Crystal record: TlHgSbBr6 (P312)

TlHgSbBr6 was derived from TlCdSbBr6 (P312) by replacing Cd by Hg.

Method
The geometry is from PBEsol (VASP, 450 eV cutoff) under symmetry constraints. Values from the hybrid HSE06 (VASP) and the machine-learned potential PET-OMAD-S follow a separate relaxation.

Computing times, on virtual CPUs of a shared Intel Xeon server
Method | k-points | One run
PBEsol (VASP) | 4×4×4 | not given
r2SCAN (GPAW) | 4×4×4 | 2.7 min on 8 CPUs
DD-r2SCANH (VASP) | 2×2×2 | not given
HSE06 (VASP) | 3×3×3 | not given
PET-OMAD-S | n/a | under 1 s on 1 CPU
One run is the wall time to compute the 9-atom cell from scratch, at fixed geometry with those k-points, plus any analysis of its bands, orbitals and charges, which differs between methods. One run of DD-r2SCANH (VASP) leaves out the run for its permittivity. Semilocal runs correct the energies, forces and stresses of HSE06 (VASP) for a coarse k-mesh, and a single run's time leaves them out.

Spin-orbit coupling is left out of the properties listed below, though the crystal holds Hg, Sb and Tl. The formation energy's elemental references include the Br2 molecule. The HSE06 k-mesh is coarse, which can put its gap about 0.05 eV off.

Structure
Trigonal, P312 (No. 149), with a = 7.183 Å, c = 7.075 Å
Br 6l (0.3669, 0.0001, 0.269)
Hg 1d (1/3, 2/3, 1/2)
Sb 1f (2/3, 1/3, 1/2)
Tl 1a (0, 0, 0)

Properties
Property | PBEsol | HSE06 | PET-OMAD-S
Band gap (eV) | 1.78 | 2.71 | n/a
Formation energy (eV/atom) | −0.725 | −0.723 | −0.710
Volume per atom (Å³) | 35.13 | 37.62 | 35.02
Bulk modulus (GPa) | 16 | n/a | 17
Harmonic-mean electron mass (m_e) | 0.902 | 1.128 | n/a
Harmonic-mean hole mass (m_e) | 3.03 | 1.66 | n/a

In PBEsol the gap is indirect; the valence edge is mainly Br p; the conduction edge is mainly Hg s and Br p. VdW-DF3-opt2 in the program Quantum ESPRESSO disagrees on the harmonic-mean hole mass, giving 8.71 m_e. Local-orbital PBEsol in the program SIESTA disagrees on the harmonic-mean hole mass, giving 4.10 m_e.

Stability
At 0 K, PBEsol finds a vibration that is very soft or unstable, though PBEsol in the program Quantum ESPRESSO finds no imaginary vibration at the zone centre.